Relaxed structures from a DFT study of Sn on Zr's site in ZrO2 (Pca21)

They can include metastable forms and reference structures, such as a clean host or a free molecule. Learned potentials proposed many of the starting structures, and made any amorphous part.

A periodic cell (O64SnZr31), relaxed in r2SCAN:
96
Lattice="10.5722 0 0 5.2861 -10.1442 0 5.2861 0 -10.1948" pbc="T T T"
Zr 13.374 -6.256 -10.193
Zr 18.659 -6.274 -10.185
Sn 10.773 -8.941 -10.143
O 19.956 -9.93 -8.958
O 14.648 -9.96 -8.915
O 12.001 -5.253 -8.913
O 17.284 -5.258 -8.911
O 9.357 -4.879 -8.91
O 14.641 -4.879 -8.913
O 6.715 -0.172 -8.914
O 12.009 -0.183 -8.916
O 16.569 -7.951 -8.374
O 11.284 -7.943 -8.353
O 8.634 -7.25 -8.354
O 13.928 -7.26 -8.369
O 5.999 -2.88 -8.374
O 11.286 -2.878 -8.377
O 8.635 -2.185 -8.367
O 13.926 -2.166 -8.363
Zr 18.343 -8.953 -7.653
Zr 5.133 -1.183 -7.652
Zr 13.071 -8.956 -7.636
Zr 15.702 -6.255 -7.648
Zr 10.409 -6.245 -7.637
Zr 7.769 -3.89 -7.645
Zr 13.056 -3.876 -7.645
Zr 10.418 -1.184 -7.647
O 9.15 -9.957 -6.384
O 14.437 -9.96 -6.367
O 6.501 -5.259 -6.363
O 11.791 -5.252 -6.364
O 9.145 -4.882 -6.359
O 14.433 -4.884 -6.363
O 6.509 -0.191 -6.367
O 11.793 -0.187 -6.366
O 7.224 -7.958 -5.822
O 12.51 -7.955 -5.821
O 9.867 -7.259 -5.811
O 15.149 -7.266 -5.828
O 7.221 -2.885 -5.821
O 12.507 -2.878 -5.823
O 4.582 -2.189 -5.825
O 9.868 -2.192 -5.824
Zr 10.736 -8.962 -5.101
Zr 16.021 -8.961 -5.103
Zr 8.09 -6.261 -5.098
Zr 13.379 -6.257 -5.095
Zr 5.448 -3.886 -5.096
Zr 10.734 -3.885 -5.09
Zr 8.093 -1.189 -5.099
Zr 13.383 -1.182 -5.106
O 9.353 -9.959 -3.824
O 14.646 -9.962 -3.827
O 6.713 -5.264 -3.814
O 12.005 -5.26 -3.815
O 9.358 -4.894 -3.813
O 14.65 -4.896 -3.813
O 6.713 -0.191 -3.818
O 12.002 -0.197 -3.81
O 5.996 -7.958 -3.284
O 11.276 -7.958 -3.276
O 8.63 -7.265 -3.267
O 13.927 -7.272 -3.275
O 5.995 -2.885 -3.273
O 11.281 -2.888 -3.265
O 3.351 -2.2 -3.281
O 8.639 -2.199 -3.279
Zr 7.767 -3.89 -2.55
Zr 5.119 -1.188 -2.556
Zr 7.758 -8.963 -2.548
Zr 13.056 -8.969 -2.549
Zr 5.129 -6.273 -2.545
Zr 10.412 -6.266 -2.548
Zr 13.056 -3.894 -2.545
Zr 10.404 -1.181 -2.546
O 9.13 -9.97 -1.271
O 14.397 -9.989 -1.292
O 6.499 -5.263 -1.268
O 11.785 -5.264 -1.266
O 3.859 -4.92 -1.265
O 9.141 -4.892 -1.267
O 1.182 -0.164 -1.251
O 6.481 -0.193 -1.269
O 7.207 -7.955 -0.718
O 12.499 -7.957 -0.725
O 4.57 -7.301 -0.707
O 9.851 -7.271 -0.727
O 1.935 -2.881 -0.728
O 7.217 -2.886 -0.726
O 4.57 -2.204 -0.731
O 9.858 -2.204 -0.725
Zr 10.732 -8.962 -0.004
Zr 5.444 -3.894 -0.006
Zr 10.734 -3.891 -0.008
Zr 2.806 -1.191 0
Zr 8.087 -1.182 -0.015

A periodic cell (O64SnZr31, charge +2), relaxed in r2SCAN:
96
Lattice="10.5722 0 0 5.2861 -10.1442 0 5.2861 0 -10.1948" pbc="T T T"
Zr 13.426 -6.104 -10.165
Zr 10.72 -3.91 -10.193
Zr 16.002 -3.825 -10.184
Zr 13.329 -1.199 -10.179
Zr 18.507 -6.192 -10.107
Sn 10.695 -9.233 -10.023
O 14.649 -9.952 -8.918
O 11.967 -5.266 -8.909
O 17.245 -5.219 -8.881
O 9.322 -4.891 -8.907
O 14.624 -4.864 -8.903
O 6.712 -0.252 -8.893
O 11.984 -0.166 -8.907
O 19.889 -10.035 -8.849
O 8.707 -7.335 -8.521
O 11.273 -8.022 -8.386
O 16.596 -7.89 -8.44
O 13.914 -7.261 -8.405
O 11.264 -2.882 -8.39
O 8.637 -2.181 -8.373
O 5.978 -2.897 -8.328
O 13.898 -2.209 -8.346
Zr 10.407 -6.283 -7.659
Zr 13.065 -8.951 -7.632
Zr 18.329 -8.96 -7.641
Zr 15.67 -6.257 -7.619
Zr 7.775 -3.859 -7.61
Zr 13.017 -3.882 -7.615
Zr 5.109 -1.245 -7.564
Zr 10.406 -1.191 -7.636
O 14.421 -9.964 -6.361
O 6.49 -5.255 -6.364
O 11.764 -5.273 -6.35
O 9.137 -4.908 -6.365
O 14.407 -4.894 -6.353
O 11.775 -0.187 -6.363
O 9.119 -9.969 -6.344
O 6.495 -0.185 -6.349
O 7.191 -7.933 -5.899
O 9.83 -7.292 -5.879
O 12.494 -7.944 -5.835
O 15.12 -7.27 -5.836
O 7.209 -2.868 -5.81
O 12.479 -2.884 -5.818
O 4.551 -2.197 -5.783
O 9.844 -2.205 -5.817
Zr 10.724 -8.96 -5.106
Zr 16.007 -8.961 -5.114
Zr 8.087 -6.275 -5.117
Zr 13.356 -6.259 -5.078
Zr 5.444 -3.888 -5.11
Zr 10.722 -3.892 -5.085
Zr 8.085 -1.171 -5.084
Zr 13.353 -1.199 -5.093
O 9.34 -9.959 -3.816
O 14.645 -9.949 -3.803
O 12.003 -5.256 -3.789
O 6.71 -5.242 -3.842
O 9.343 -4.888 -3.811
O 14.637 -4.854 -3.814
O 6.699 -0.18 -3.812
O 11.985 -0.199 -3.814
O 6.075 -7.921 -3.392
O 11.307 -7.926 -3.296
O 8.662 -7.282 -3.317
O 6 -2.872 -3.283
O 14.004 -7.277 -3.242
O 11.288 -2.884 -3.241
O 3.332 -2.191 -3.247
O 8.646 -2.158 -3.24
Zr 5.213 -6.216 -2.672
Zr 7.78 -8.994 -2.632
Zr 13.054 -8.953 -2.559
Zr 10.397 -6.253 -2.557
Zr 7.763 -3.857 -2.56
Zr 5.12 -1.189 -2.561
Zr 13.057 -3.902 -2.521
Zr 10.407 -1.177 -2.546
O 9.118 -9.94 -1.265
O 6.526 -5.201 -1.304
O 9.165 -4.818 -1.261
O 6.484 -0.173 -1.261
O 14.43 -9.895 -1.208
O 11.735 -5.244 -1.237
O 3.875 -5.137 -1.249
O 1.23 -0.125 -1.248
O 12.541 -7.908 -0.756
O 7.019 -7.745 -0.838
O 5.516 -7.469 -0.823
O 9.725 -7.299 -0.764
O 4.558 -2.243 -0.762
O 1.954 -2.909 -0.692
O 7.217 -2.881 -0.714
O 9.883 -2.117 -0.684
Zr 10.726 -8.953 -0.004
Zr 2.841 -1.201 -0.004

A periodic cell (O64SnZr31, charge -2), relaxed in r2SCAN:
96
Lattice="10.5722 0 0 5.2861 -10.1442 0 5.2861 0 -10.1948" pbc="T T T"
Sn 10.69 -8.863 -10.153
Zr 16.023 -3.885 -10.189
Zr 13.348 -1.196 -10.183
O 14.633 -9.953 -8.922
O 11.982 -5.275 -8.929
O 17.272 -5.27 -8.906
O 9.331 -4.869 -8.927
O 14.645 -4.901 -8.919
O 11.937 -0.21 -8.933
O 19.781 -10.065 -8.822
O 6.766 -0.276 -8.823
O 16.579 -7.964 -8.358
O 8.662 -7.28 -8.392
O 13.948 -7.281 -8.388
O 11.285 -2.898 -8.374
O 13.94 -2.28 -8.376
O 8.657 -2.214 -8.355
O 5.984 -2.906 -8.343
O 11.346 -7.92 -8.121
Zr 18.335 -8.987 -7.671
Zr 15.696 -6.265 -7.66
Zr 7.755 -3.886 -7.659
Zr 13.047 -3.916 -7.652
Zr 10.398 -1.192 -7.676
Zr 13.052 -8.978 -7.626
Zr 10.386 -6.241 -7.636
Zr 5.12 -1.181 -7.649
O 14.451 -9.973 -6.37
O 6.5 -5.268 -6.365
O 11.785 -5.27 -6.353
O 9.137 -4.881 -6.365
O 14.434 -4.894 -6.377
O 11.8 -0.2 -6.398
O 9.155 -9.938 -6.329
O 6.498 -0.199 -6.326
O 7.23 -7.959 -5.825
O 15.156 -7.261 -5.828
O 9.874 -7.24 -5.791
O 7.221 -2.883 -5.822
O 12.512 -2.892 -5.811
O 4.574 -2.191 -5.819
O 9.872 -2.196 -5.829
O 12.557 -8.003 -5.711
Zr 10.735 -8.955 -5.093
Zr 16.031 -8.97 -5.118
Zr 8.093 -6.269 -5.091
Zr 13.38 -6.262 -5.089
Zr 5.45 -3.887 -5.112
Zr 10.729 -3.881 -5.092
Zr 8.099 -1.187 -5.096
Zr 13.378 -1.178 -5.1
O 11.983 -0.167 -3.879
O 9.359 -9.965 -3.809
O 14.649 -9.946 -3.841
O 11.995 -5.259 -3.817
O 6.726 -5.236 -3.833
O 9.359 -4.887 -3.824
O 14.635 -4.873 -3.842
O 6.713 -0.203 -3.803
O 5.992 -7.939 -3.291
O 8.657 -7.268 -3.294
O 13.917 -7.248 -3.267
O 5.983 -2.877 -3.281
O 11.264 -2.877 -3.267
O 3.341 -2.177 -3.27
O 8.647 -2.216 -3.318
O 11.263 -7.967 -3.246
Zr 7.759 -8.98 -2.552
Zr 13.047 -8.969 -2.558
Zr 10.41 -6.257 -2.558
Zr 5.12 -6.235 -2.563
Zr 7.768 -3.881 -2.563
Zr 13.038 -3.866 -2.553
Zr 5.126 -1.172 -2.539
Zr 10.409 -1.162 -2.527
O 14.282 -10.133 -1.382
O 1.385 -0.366 -1.39
O 9.182 -9.907 -1.265
O 11.798 -5.259 -1.28
O 6.513 -5.221 -1.293
O 9.153 -4.869 -1.284
O 3.857 -4.75 -1.297
O 6.458 -0.17 -1.264
O 7.345 -7.881 -0.823
O 4.548 -7.011 -0.77
O 12.549 -7.973 -0.706
O 9.932 -7.207 -0.708
O 1.947 -2.926 -0.669
O 7.204 -2.878 -0.747
O 4.587 -2.155 -0.707
O 9.873 -2.205 -0.711
Zr 10.724 -8.948 -0.009
Zr 8.104 -6.242 -0.017
Zr 13.379 -6.221 -0.034
Zr 5.432 -3.888 -0.02
Zr 2.794 -1.159 -0.018

A periodic cell (O64SnZr31, charge -1, atomic moments summing to 0.9 μB), relaxed in r2SCAN:
96
Lattice="10.5722 0 0 5.2861 -10.1442 0 5.2861 0 -10.1948" pbc="T T T"
Sn 10.746 -8.89 -10.133
O 14.637 -9.955 -8.923
O 19.866 -9.986 -8.894
O 11.988 -5.266 -8.921
O 17.275 -5.266 -8.91
O 9.339 -4.869 -8.92
O 14.639 -4.887 -8.917
O 6.732 -0.215 -8.88
O 11.972 -0.199 -8.929
O 16.57 -7.961 -8.362
O 8.645 -7.261 -8.368
O 13.934 -7.266 -8.373
O 5.988 -2.892 -8.356
O 11.282 -2.891 -8.374
O 8.641 -2.192 -8.358
O 13.928 -2.214 -8.365
O 11.308 -7.936 -8.247
Zr 18.338 -8.972 -7.667
Zr 15.698 -6.258 -7.654
Zr 7.761 -3.885 -7.655
Zr 13.05 -3.895 -7.651
Zr 5.124 -1.179 -7.653
Zr 10.406 -1.188 -7.668
Zr 13.065 -8.967 -7.635
Zr 10.393 -6.233 -7.64
O 14.447 -9.966 -6.372
O 9.153 -9.949 -6.359
O 6.501 -5.264 -6.365
O 11.788 -5.261 -6.359
O 9.14 -4.882 -6.364
O 14.433 -4.887 -6.372
O 6.506 -0.194 -6.353
O 11.798 -0.194 -6.388
O 7.23 -7.96 -5.822
O 12.533 -7.978 -5.77
O 15.154 -7.261 -5.824
O 9.873 -7.247 -5.8
O 7.222 -2.886 -5.82
O 12.511 -2.889 -5.814
O 4.58 -2.188 -5.819
O 9.872 -2.192 -5.828
Zr 10.736 -8.96 -5.102
Zr 16.028 -8.967 -5.114
Zr 8.091 -6.265 -5.094
Zr 13.382 -6.257 -5.093
Zr 5.45 -3.889 -5.104
Zr 10.731 -3.882 -5.09
Zr 8.098 -1.189 -5.101
Zr 13.379 -1.181 -5.107
O 11.991 -0.179 -3.855
O 9.355 -9.963 -3.821
O 14.645 -9.951 -3.839
O 6.718 -5.253 -3.824
O 11.999 -5.26 -3.817
O 9.358 -4.891 -3.821
O 14.642 -4.883 -3.827
O 6.712 -0.198 -3.816
O 5.992 -7.953 -3.28
O 11.268 -7.965 -3.261
O 8.64 -7.266 -3.272
O 13.92 -7.255 -3.263
O 5.988 -2.883 -3.276
O 11.274 -2.884 -3.261
O 3.345 -2.185 -3.271
O 8.643 -2.207 -3.301
Zr 7.757 -8.979 -2.552
Zr 13.053 -8.971 -2.557
Zr 5.127 -6.255 -2.554
Zr 10.409 -6.261 -2.555
Zr 7.768 -3.887 -2.559
Zr 5.126 -1.179 -2.55
Zr 13.049 -3.881 -2.549
Zr 10.407 -1.165 -2.537
O 14.354 -10.049 -1.335
O 9.169 -9.933 -1.273
O 11.793 -5.267 -1.274
O 6.51 -5.244 -1.281
O 9.149 -4.878 -1.277
O 3.861 -4.844 -1.282
O 1.302 -0.276 -1.324
O 6.478 -0.181 -1.271
O 7.273 -7.932 -0.752
O 12.526 -7.968 -0.711
O 9.889 -7.237 -0.715
O 4.573 -7.145 -0.721
O 1.947 -2.915 -0.691
O 7.212 -2.882 -0.737
O 4.579 -2.179 -0.72
O 9.868 -2.203 -0.717
Zr 10.729 -8.958 -0.01
Zr 8.097 -6.246 -0.008
Zr 13.376 -6.247 -0.011
Zr 5.44 -3.892 -0.014
Zr 10.737 -3.889 -0.003
Zr 2.798 -1.169 -0.019
Zr 8.079 -1.186 -0.008

A periodic cell (O64SnZr31, charge +2), relaxed in r2SCAN:
96
Lattice="10.5722 0 0 5.2861 -10.1442 0 5.2861 0 -10.1948" pbc="T T T"
Zr 16.04 -8.955 -10.177
Zr 18.646 -6.263 -10.19
Zr 13.326 -1.285 -10.116
Zr 8.216 -1.316 -10.048
Sn 10.779 -8.712 -9.879
O 6.76 -0.094 -9.085
O 19.961 -9.925 -8.957
O 14.739 -9.997 -8.877
O 12.001 -5.3 -8.913
O 17.282 -5.24 -8.91
O 9.338 -4.851 -8.898
O 14.651 -4.892 -8.93
O 12.05 -0.188 -8.852
O 6.084 -2.809 -8.459
O 16.629 -7.919 -8.43
O 8.692 -7.271 -8.384
O 13.977 -7.293 -8.418
O 11.346 -2.878 -8.409
O 13.984 -2.218 -8.381
O 8.718 -2.202 -8.277
O 11.339 -7.925 -8.132
Zr 15.723 -6.251 -7.652
Zr 5.148 -1.178 -7.673
Zr 13.168 -8.973 -7.625
Zr 18.365 -8.934 -7.62
Zr 10.39 -6.183 -7.601
Zr 7.756 -3.909 -7.623
Zr 13.073 -3.917 -7.641
Zr 10.512 -1.205 -7.572
O 6.55 -0.204 -6.45
O 9.173 -9.962 -6.382
O 14.478 -9.978 -6.361
O 6.512 -5.251 -6.365
O 11.826 -5.267 -6.361
O 9.16 -4.871 -6.355
O 14.456 -4.899 -6.369
O 11.821 -0.17 -6.264
O 15.166 -7.298 -5.865
O 12.515 -2.857 -5.867
O 4.588 -2.179 -5.856
O 12.575 -8.014 -5.759
O 7.235 -7.942 -5.827
O 9.867 -7.241 -5.806
O 7.208 -2.884 -5.838
O 9.896 -2.187 -5.769
Zr 10.74 -8.965 -5.165
Zr 13.409 -6.276 -5.102
Zr 8.091 -6.249 -5.098
Zr 5.445 -3.867 -5.082
Zr 10.762 -3.908 -5.109
Zr 8.08 -1.182 -5.139
Zr 13.396 -1.18 -5.068
Zr 16.022 -8.946 -5.039
O 6.676 -0.213 -3.857
O 14.615 -9.984 -3.832
O 9.363 -9.928 -3.819
O 6.718 -5.257 -3.817
O 12.033 -5.289 -3.813
O 9.379 -4.891 -3.815
O 14.662 -4.914 -3.815
O 12.02 -0.225 -3.612
O 6.059 -7.904 -3.31
O 11.266 -7.944 -3.329
O 13.975 -7.291 -3.283
O 8.661 -7.232 -3.285
O 6.002 -2.889 -3.256
O 11.326 -2.937 -3.328
O 3.404 -2.237 -3.331
O 8.621 -2.248 -3.345
Zr 10.322 -1.353 -2.66
Zr 7.832 -8.868 -2.564
Zr 12.963 -8.917 -2.648
Zr 10.445 -6.233 -2.558
Zr 7.762 -3.93 -2.556
Zr 13.092 -3.902 -2.567
Zr 5.138 -6.27 -2.541
Zr 5.104 -1.194 -2.547
O 15.705 -9.834 -1.354
O 8.974 -10.076 -1.256
O 14.248 -10.06 -1.315
O 6.537 -5.311 -1.27
O 11.795 -5.209 -1.26
O 3.857 -4.892 -1.26
O 9.165 -4.912 -1.271
O 6.478 -0.181 -1.257
O 12.483 -7.919 -0.801
O 9.814 -7.344 -0.803
O 1.872 -2.725 -0.847
O 9.819 -2.213 -0.786
O 7.181 -8.044 -0.699
O 7.227 -2.931 -0.733
O 4.612 -2.246 -0.712
O 4.579 -7.209 -0.638
Zr 8.127 -6.269 -0.013
Zr 5.472 -3.95 -0.002
Zr 10.736 -3.865 -0.017

A periodic cell (O128SnZr63), relaxed in r2SCAN:
192
Lattice="0 10.1442 10.1948 0 10.1442 -10.1948 -10.5722 10.1442 0" pbc="T T T"
O -1.193 10.355 -8.956
O -3.862 15.028 -8.914
O -6.504 15.404 -8.914
O -9.143 20.116 -8.912
O -1.942 13.039 -8.351
O -7.227 18.104 -8.368
Zr -0.155 8.961 -7.653
Zr -2.805 11.334 -7.652
Zr -5.451 14.033 -7.647
Zr -8.092 16.399 -7.646
O -1.426 10.329 -6.385
O -4.073 15.029 -6.365
O -6.717 15.401 -6.364
O -9.353 20.099 -6.367
O -0.707 7.954 -5.824
O -3.353 12.332 -5.822
O -5.996 13.025 -5.818
O -0.71 13.028 -5.813
O -8.64 17.403 -5.82
O -3.356 17.407 -5.824
O -5.997 18.095 -5.822
O -8.636 22.479 -5.82
Zr -2.48 8.962 -5.105
Zr -5.126 11.326 -5.099
Zr -7.77 14.03 -5.096
Zr -2.484 14.031 -5.098
Zr -10.414 16.399 -5.096
Zr -5.126 16.398 -5.098
Zr -7.77 19.1 -5.098
Zr -10.41 21.472 -5.104
O -1.212 5.251 -3.812
O -3.859 9.954 -3.819
O -6.502 10.329 -3.817
O -1.217 10.33 -3.827
O -9.147 15.026 -3.815
O -3.861 15.026 -3.816
O -6.503 15.4 -3.815
O -1.217 15.399 -3.815
O -9.148 20.1 -3.819
O -3.86 20.1 -3.818
O -6.505 20.473 -3.817
O -9.145 25.173 -3.815
O -1.935 7.948 -3.278
O -4.58 12.332 -3.272
O -7.227 13.024 -3.266
O -1.938 13.024 -3.271
O -9.864 17.405 -3.273
O -4.581 17.404 -3.273
O -7.225 18.095 -3.273
O -1.938 18.093 -3.281
O -9.867 22.476 -3.275
O -7.225 23.17 -3.272
Zr -5.449 8.956 -2.551
Zr -0.165 8.958 -2.555
Zr -2.808 11.326 -2.553
Zr -0.164 14.029 -2.551
Zr -2.807 16.398 -2.552
Zr -5.453 19.102 -2.552
Zr -8.095 21.471 -2.552
Zr -0.157 3.872 -2.545
Zr -2.799 6.248 -2.546
Zr -8.1 11.326 -2.548
Zr -5.451 14.028 -2.549
Zr -8.094 16.397 -2.55
O -1.425 5.227 -1.262
O -4.075 9.957 -1.269
O -6.722 10.322 -1.269
O -1.431 10.326 -1.274
O -9.358 15.029 -1.266
O -4.076 15.025 -1.267
O -6.716 15.401 -1.267
O -1.432 15.398 -1.268
O -9.363 20.1 -1.27
O -4.09 20.101 -1.27
O -6.723 20.473 -1.268
O -9.36 25.175 -1.269
O -0.718 2.847 -0.712
O -3.35 7.256 -0.724
O -0.714 7.945 -0.73
O -5.994 7.951 -0.721
O -8.645 12.337 -0.716
O -3.355 12.334 -0.725
O -6.006 13.018 -0.724
O -0.713 13.024 -0.723
O -8.641 17.405 -0.724
O -3.358 17.404 -0.731
O -6 18.095 -0.724
O -0.717 18.085 -0.729
O -8.642 22.479 -0.726
O -3.363 22.475 -0.721
O -6.001 23.169 -0.724
O -8.64 27.559 -0.729
Zr -2.483 3.871 0.009
Zr -5.125 6.251 -0.004
Zr -7.765 8.958 0.001
Zr -2.484 8.957 -0.004
Zr -5.126 11.327 -0.002
Zr -7.768 14.037 0.004
Zr -2.485 14.032 -0.001
Zr -10.412 16.397 -0.001
Zr -5.126 16.4 -0.003
Zr -7.771 19.102 -0.002
Zr -2.487 19.106 -0.016
Zr -10.413 21.471 -0.004
Zr -5.131 21.471 -0.003
Zr -7.771 24.176 -0.003
Zr -10.413 26.546 -0.005
Sn -10.373 11.352 0.054
O -1.215 5.263 1.285
O -3.858 9.957 1.279
O -6.498 10.332 1.284
O -1.217 10.329 1.275
O -9.144 15.032 1.282
O -3.856 15.035 1.282
O -6.5 15.403 1.282
O -1.217 15.41 1.281
O -9.146 20.102 1.28
O -3.852 20.106 1.279
O -6.502 20.473 1.281
O -9.146 25.175 1.281
O -4.579 7.261 1.823
O -1.936 7.953 1.823
O -9.861 12.348 1.846
O -4.577 12.337 1.822
O -7.219 13.029 1.83
O -1.935 13.028 1.824
O -9.863 17.408 1.825
O -4.574 17.41 1.823
O -7.22 18.097 1.827
O -1.933 18.123 1.83
O -9.865 22.479 1.824
O -4.579 22.48 1.826
O -7.222 23.169 1.824
O -9.862 27.555 1.824
Zr -2.807 6.255 2.546
Zr -5.445 8.958 2.548
Zr -0.163 8.96 2.545
Zr -2.805 11.329 2.544
Zr -5.443 14.035 2.549
Zr -0.162 14.034 2.546
Zr -2.801 16.41 2.547
Zr -5.444 19.106 2.547
Zr -8.091 21.472 2.546
Zr -0.165 3.9 2.557
Zr -8.073 11.332 2.559
Zr -8.091 16.403 2.55
O -1.431 5.262 3.834
O -4.071 9.96 3.827
O -6.71 10.328 3.833
O -1.428 10.331 3.822
O -9.358 15.034 3.834
O -4.069 15.035 3.829
O -6.712 15.405 3.83
O -1.428 15.405 3.83
O -9.356 20.1 3.83
O -4.07 20.103 3.827
O -6.713 20.474 3.828
O -9.359 25.174 3.83
O -0.71 7.954 4.371
O -3.353 12.336 4.371
O -5.996 13.025 4.372
O -0.709 13.025 4.37
O -8.638 17.408 4.376
O -3.352 17.41 4.371
O -5.993 18.097 4.375
O -8.637 22.477 4.372
Zr -2.483 8.961 5.092
Zr -5.124 11.329 5.099
Zr -7.766 14.035 5.097
Zr -2.48 14.032 5.096
Zr -10.413 16.404 5.102
Zr -5.122 16.401 5.098
Zr -7.765 19.104 5.096
Zr -10.411 21.47 5.09
O -1.215 10.329 6.365
O -3.856 15.029 6.379
O -6.501 15.402 6.377
O -9.143 20.095 6.386
O -4.583 12.335 6.92
O -1.932 13.023 6.919
O -9.866 17.405 6.925
O -4.575 17.403 6.926
O -7.219 18.095 6.921
O -9.861 22.478 6.911
Zr -0.17 8.966 7.647
Zr -2.801 11.325 7.647
Zr -5.448 14.03 7.645
Zr -8.093 16.4 7.643
O -1.464 10.297 8.9
O -4.072 15.026 8.927
O -6.717 15.403 8.927
O -9.391 20.127 8.942

A periodic cell (O128SnZr63, charge +2), relaxed in r2SCAN:
192
Lattice="0 10.1442 10.1948 0 10.1442 -10.1948 -10.5722 10.1442 0" pbc="T T T"
O -3.887 15.068 -8.879
O -6.504 15.401 -8.912
O -9.144 20.027 -8.894
O -1.244 10.245 -8.84
O -1.856 12.96 -8.502
O -7.209 18.085 -8.398
Zr -8.083 16.388 -7.658
Zr -0.159 8.873 -7.566
Zr -2.802 11.327 -7.627
Zr -5.462 14.035 -7.638
O -4.076 15.04 -6.357
O -6.717 15.399 -6.363
O -9.356 20.105 -6.359
O -1.444 10.309 -6.339
O -3.367 12.351 -5.854
O -0.735 12.996 -5.877
O -0.721 7.944 -5.783
O -5.998 13.018 -5.844
O -8.646 17.425 -5.848
O -3.345 17.41 -5.796
O -5.998 18.097 -5.826
O -8.65 22.495 -5.85
Zr -2.503 8.952 -5.075
Zr -5.124 11.331 -5.107
Zr -7.761 14.009 -5.123
Zr -2.488 14.035 -5.101
Zr -10.39 16.397 -5.123
Zr -5.132 16.404 -5.09
Zr -7.764 19.114 -5.1
Zr -10.42 21.465 -5.101
O -1.196 5.291 -3.818
O -3.869 9.964 -3.813
O -6.513 10.329 -3.837
O -1.218 10.325 -3.806
O -9.127 15.049 -3.848
O -3.867 15.023 -3.816
O -6.506 15.398 -3.814
O -1.223 15.398 -3.825
O -9.143 20.107 -3.821
O -3.849 20.105 -3.815
O -6.491 20.488 -3.822
O -9.145 25.177 -3.825
O -1.944 7.945 -3.253
O -4.574 12.338 -3.286
O -7.2 13.008 -3.313
O -1.932 13.015 -3.294
O -9.842 17.415 -3.292
O -4.575 17.408 -3.262
O -7.204 18.125 -3.271
O -9.857 22.489 -3.296
O -7.205 23.17 -3.276
O -1.926 18.107 -3.247
Zr -0.053 3.932 -2.678
Zr -5.44 8.957 -2.57
Zr -0.162 8.955 -2.558
Zr -8.078 11.29 -2.646
Zr -5.452 14.029 -2.562
Zr -0.162 14.028 -2.554
Zr -8.075 16.442 -2.558
Zr -2.806 16.389 -2.564
Zr -5.432 19.123 -2.55
Zr -8.089 21.473 -2.557
Zr -2.782 6.238 -2.516
Zr -2.804 11.331 -2.543
O -1.394 5 -1.253
O -4.083 9.95 -1.266
O -1.435 10.311 -1.261
O -6.739 10.357 -1.283
O -4.07 15.013 -1.266
O -9.32 15.098 -1.307
O -1.426 15.41 -1.272
O -6.669 15.455 -1.269
O -9.36 20.098 -1.274
O -4.042 20.12 -1.264
O -6.699 20.491 -1.276
O -9.36 25.175 -1.277
O -8.84 12.561 -0.858
O -0.734 7.886 -0.763
O -10.328 12.815 -0.837
O -6.143 12.986 -0.756
O -3.324 7.22 -0.692
O -5.979 7.973 -0.738
O -3.403 12.352 -0.738
O -0.732 13.011 -0.745
O -8.623 17.42 -0.71
O -3.338 17.393 -0.731
O -5.972 18.125 -0.713
O -0.693 18.126 -0.697
O -8.638 22.481 -0.735
O -3.226 22.51 -0.74
O -5.958 23.173 -0.724
O -8.647 27.566 -0.738
Zr -5.153 6.283 0.01
Zr -7.736 8.94 -0.016
Zr -2.49 8.958 0
Zr -5.136 11.329 -0.006
Zr -2.483 14.035 -0.005
Zr -7.708 14.186 0.029
Zr -10.406 16.395 0.004
Zr -5.097 16.424 -0.01
Zr -7.754 19.119 -0.007
Zr -2.502 19.072 0.016
Zr -10.412 21.469 -0.008
Zr -5.099 21.477 -0.004
Zr -7.765 24.171 -0.011
Zr -10.414 26.533 -0.007
Zr -2.616 3.955 0.09
Sn -10.446 11.052 0.167
O -1.236 5.253 1.284
O -3.867 9.965 1.272
O -6.514 10.335 1.276
O -1.215 10.322 1.274
O -9.157 15.028 1.283
O -3.869 15.024 1.286
O -6.504 15.433 1.283
O -1.218 15.39 1.273
O -9.141 20.1 1.27
O -3.845 20.116 1.293
O -6.474 20.489 1.268
O -9.141 25.164 1.263
O -4.574 7.281 1.834
O -1.932 7.965 1.826
O -9.859 12.273 1.79
O -4.588 12.337 1.818
O -7.23 13.039 1.798
O -1.935 13.017 1.815
O -9.869 17.402 1.818
O -4.565 17.416 1.813
O -7.224 18.117 1.844
O -1.937 18.066 1.84
O -9.861 22.473 1.811
O -4.518 22.532 1.778
O -7.205 23.164 1.811
O -9.874 27.506 1.845
Zr -0.153 3.866 2.535
Zr -0.157 8.963 2.543
Zr -2.803 11.327 2.541
Zr -0.157 14.024 2.536
Zr -5.441 19.105 2.544
Zr -8.082 21.466 2.528
Zr -2.797 6.297 2.584
Zr -5.448 8.97 2.552
Zr -8.071 11.342 2.563
Zr -5.444 14.029 2.561
Zr -8.096 16.423 2.568
Zr -2.81 16.378 2.556
O -1.426 5.237 3.821
O -4.063 9.96 3.83
O -6.709 10.332 3.83
O -1.422 10.331 3.828
O -9.364 15.026 3.822
O -4.067 15.017 3.848
O -6.713 15.401 3.829
O -1.422 15.394 3.831
O -9.344 20.086 3.82
O -4.075 20.108 3.833
O -6.706 20.469 3.817
O -9.346 25.165 3.814
O -8.629 22.467 4.327
O -0.714 7.943 4.367
O -3.338 12.338 4.377
O -6 13.015 4.363
O -0.701 13.03 4.371
O -8.643 17.396 4.376
O -3.355 17.403 4.373
O -5.989 18.09 4.376
Zr -2.47 8.969 5.105
Zr -5.111 11.331 5.1
Zr -7.767 14.036 5.095
Zr -2.468 14.026 5.108
Zr -10.419 16.389 5.091
Zr -5.112 16.398 5.108
Zr -7.755 19.088 5.071
Zr -10.404 21.466 5.065
O -1.195 10.327 6.395
O -3.83 15.026 6.406
O -6.493 15.402 6.378
O -9.14 20.075 6.369
O -9.781 22.506 6.799
O -4.531 12.35 6.922
O -9.867 17.405 6.921
O -4.549 17.399 6.939
O -7.209 18.096 6.918
O -1.834 13.013 6.953
Zr -0.154 8.944 7.649
Zr -2.774 11.334 7.635
Zr -5.444 14.033 7.643
Zr -8.092 16.396 7.636
O -6.724 15.41 8.929
O -9.337 20.174 8.937
O -1.407 10.366 8.987
O -4.103 15.05 8.954
